Relaxed structures: YScSi2O7

In YScSi2O7, one Si atom in 6 was replaced by Al, Sb or Bi. All runs used one cell of 33 atoms, in which the atoms and the lattice relaxed.

Al substituting for Si in YScSi2O7 (C2), 1 in 6, spin-polarized, relaxed in r2SCAN:
33
Lattice="5.703 0.0098 4.6224 4.2775 -4.3878 -4.654 4.2939 4.4065 -4.6561" pbc="T T T"
Al 9.725 0.013 -7.526
O 8.147 -0.332 -6.858
Si 6.582 -0.007 -6.569
O 10.475 0.006 -5.908
O 6.397 1.396 -5.768
O 6.095 -1.261 -5.657
Y 7.584 -2.579 -4.701
Y 4.297 1.746 -4.665
Sc 7.585 2.753 -4.705
Sc 4.296 -1.605 -4.645
O 5.815 2.984 -3.786
O 5.531 -2.892 -3.718
O 9.122 -1.273 -3.699
O 8.848 1.382 -3.639
O 11.518 0.02 -3.378
O 4.765 0.039 -3.323
Si 8.683 0.004 -2.769
O 7.131 -0.303 -2.39
Si 5.593 -0.006 -1.926
O 9.475 0.046 -1.362
O 2.8 0.027 -1.308
O 8.727 -3 -1.048
O 5.188 -1.278 -0.978
O 5.472 1.36 -1.034
O 8.482 3.129 -1.004
Sc 6.678 2.723 0.043
Y 6.657 -2.582 0.069
O 8.138 -1.259 0.972
O 7.889 1.394 1.054
O 3.69 0.058 1.378
Si 7.715 0.011 1.902
O 6.131 -0.271 2.244
Si 4.596 0.017 2.734

Al substituting for Si in YScSi2O7 (C2), 1 in 6, spin-polarized, relaxed in PBEsol:
33
Lattice="5.6631 0.0079 4.628 4.2607 -4.3807 -4.674 4.2757 4.4002 -4.6781" pbc="T T T"
Al 9.737 0.019 -7.536
O 8.105 -0.298 -6.934
Si 6.541 0 -6.585
O 10.438 0.008 -5.913
O 6.358 1.405 -5.777
O 6.085 -1.27 -5.67
Y 7.55 -2.593 -4.72
Sc 4.279 -1.613 -4.662
Y 4.273 1.743 -4.674
Sc 7.545 2.746 -4.727
O 5.788 2.966 -3.796
O 5.521 -2.878 -3.738
O 9.07 -1.288 -3.719
O 8.806 1.388 -3.668
O 11.439 0.014 -3.399
O 4.727 0.031 -3.346
Si 8.65 0.006 -2.79
O 7.096 -0.292 -2.382
Si 5.546 -0.005 -1.933
O 9.461 0.044 -1.381
O 2.798 0.023 -1.321
O 8.676 -2.986 -1.059
O 5.148 -1.287 -0.985
O 5.417 1.37 -1.044
O 8.447 3.109 -1.016
Y 6.609 -2.599 0.026
Sc 6.625 2.734 -0.002
O 8.089 -1.275 0.949
O 7.85 1.399 1.02
O 3.643 0.051 1.368
Si 7.676 0.011 1.878
O 6.087 -0.255 2.225
Si 4.55 0.017 2.738

Sb substituting for Si in YScSi2O7 (C2), 1 in 6, spin-polarized, relaxed in r2SCAN:
33
Lattice="5.7665 0.0422 4.5839 4.3087 -4.2492 -4.6262 4.4618 4.518 -4.7365" pbc="T T T"
Sb 9.612 0.455 -7.433
O 8.136 -0.689 -6.626
Si 6.627 0.035 -6.539
O 10.744 0.308 -5.923
O 6.005 -1.2 -5.717
O 6.609 1.458 -5.739
Y 7.788 -2.326 -4.784
Sc 7.828 3.006 -4.79
Y 4.409 1.869 -4.661
O 5.958 3.23 -3.857
O 5.772 -2.543 -3.721
O 9.348 -1.067 -3.746
O 9.018 1.593 -3.72
O 4.841 0.158 -3.356
O 11.783 0.235 -3.439
Si 8.829 0.207 -2.865
O 7.267 -0.164 -2.558
Si 5.739 0.067 -2.004
O 9.573 0.27 -1.424
O 2.867 0.111 -1.334
O 8.837 -2.845 -1.061
O 5.31 -1.21 -1.056
O 5.662 1.433 -1.111
O 8.763 3.265 -1.133
Sc 10.043 -1.395 -0.134
Sc 6.859 2.86 -0.113
Y 6.733 -2.484 0.127
O 8.254 -1.129 0.934
O 8.019 1.508 0.958
O 3.871 0.097 1.251
Si 7.819 0.153 1.845
O 6.254 -0.179 2.214
Si 4.681 0.044 2.667

Sb substituting for Si in YScSi2O7 (C2), 1 in 6, spin-polarized, relaxed in PBEsol:
33
Lattice="5.7442 0.0371 4.5923 4.2913 -4.2387 -4.6292 4.4388 4.5056 -4.743" pbc="T T T"
Sb 9.585 0.454 -7.431
O 8.101 -0.694 -6.619
Si 6.585 0.037 -6.543
O 10.734 0.299 -5.92
O 5.975 -1.22 -5.726
O 6.569 1.464 -5.735
Y 7.753 -2.319 -4.788
Sc 7.793 2.995 -4.796
Y 4.391 1.864 -4.668
O 5.936 3.208 -3.865
O 9.312 -1.077 -3.756
O 5.738 -2.52 -3.733
O 8.988 1.598 -3.73
O 4.803 0.157 -3.366
O 11.722 0.233 -3.445
Si 8.802 0.206 -2.87
O 7.235 -0.169 -2.561
Si 5.701 0.062 -2.005
O 9.553 0.265 -1.423
O 2.872 0.111 -1.329
O 5.281 -1.228 -1.056
O 5.628 1.429 -1.101
O 8.724 3.237 -1.129
O 8.785 -2.832 -1.046
Sc 9.994 -1.397 -0.134
Sc 6.832 2.842 -0.112
Y 6.704 -2.482 0.132
O 8.22 -1.14 0.939
O 8.002 1.511 0.952
O 3.838 0.099 1.248
Si 7.797 0.154 1.85
O 6.225 -0.171 2.22
Si 4.646 0.042 2.676

Bi substituting for Si in YScSi2O7 (C2), 1 in 6, spin-polarized, relaxed in r2SCAN:
33
Lattice="5.771 0.0296 4.6167 4.3214 -4.266 -4.6587 4.4705 4.5474 -4.786" pbc="T T T"
Bi 9.689 0.464 -7.503
O 8.119 -0.727 -6.679
Si 6.636 0.029 -6.6
O 10.842 0.29 -5.878
O 5.988 -1.197 -5.789
O 6.668 1.46 -5.827
Y 7.808 -2.334 -4.854
Sc 7.849 3.009 -4.85
Y 4.415 1.87 -4.702
O 6.032 3.121 -3.914
O 5.771 -2.423 -3.808
O 9.348 -1.067 -3.779
O 9.041 1.601 -3.766
O 11.813 0.229 -3.469
O 4.836 0.173 -3.374
Si 8.834 0.217 -2.906
O 7.272 -0.127 -2.588
Si 5.744 0.068 -2.026
O 9.581 0.284 -1.463
O 2.846 0.106 -1.34
O 8.86 -2.868 -1.055
O 5.335 -1.228 -1.082
O 5.659 1.423 -1.107
O 8.813 3.28 -1.146
Sc 10.022 -1.372 -0.174
Sc 6.871 2.863 -0.094
Y 6.737 -2.504 0.168
O 8.261 -1.136 0.949
O 8.037 1.501 0.966
O 3.828 0.104 1.287
Si 7.819 0.148 1.857
O 6.241 -0.166 2.192
Si 4.673 0.039 2.693

Bi substituting for Si in YScSi2O7 (C2), 1 in 6, spin-polarized, relaxed in PBEsol:
33
Lattice="5.7035 0.0207 4.6215 4.3217 -4.3891 -4.718 4.3795 4.4812 -4.7509" pbc="T T T"
Bi 9.808 0.133 -7.653
O 8.104 -0.767 -6.687
Si 6.6 -0.068 -6.642
O 10.723 0.111 -5.863
O 6.582 1.386 -5.896
O 5.964 -1.306 -5.807
Y 7.728 -2.461 -4.952
Sc 7.766 2.822 -4.889
O 5.732 -2.476 -3.763
O 9.215 -1.234 -3.794
O 8.967 1.468 -3.784
O 6.032 2.756 -3.844
O 11.672 0.077 -3.504
O 4.745 0.094 -3.376
Si 8.748 0.078 -2.922
O 7.184 -0.179 -2.554
Si 5.655 0.039 -2.014
O 9.515 0.135 -1.478
O 2.766 0.047 -1.316
O 8.791 -2.973 -1.076
O 5.27 -1.262 -1.056
O 5.548 1.399 -1.085
O 8.669 3.204 -1.094
Sc 9.94 -1.487 -0.149
Y 10.043 1.765 -0.145
Sc 6.756 2.826 -0.027
Y 6.693 -2.599 0.081
O 8.144 -1.203 0.926
O 7.967 1.461 0.973
O 3.656 0.098 1.321
Si 7.717 0.09 1.845
O 6.115 -0.144 2.149
Si 4.568 0.052 2.712
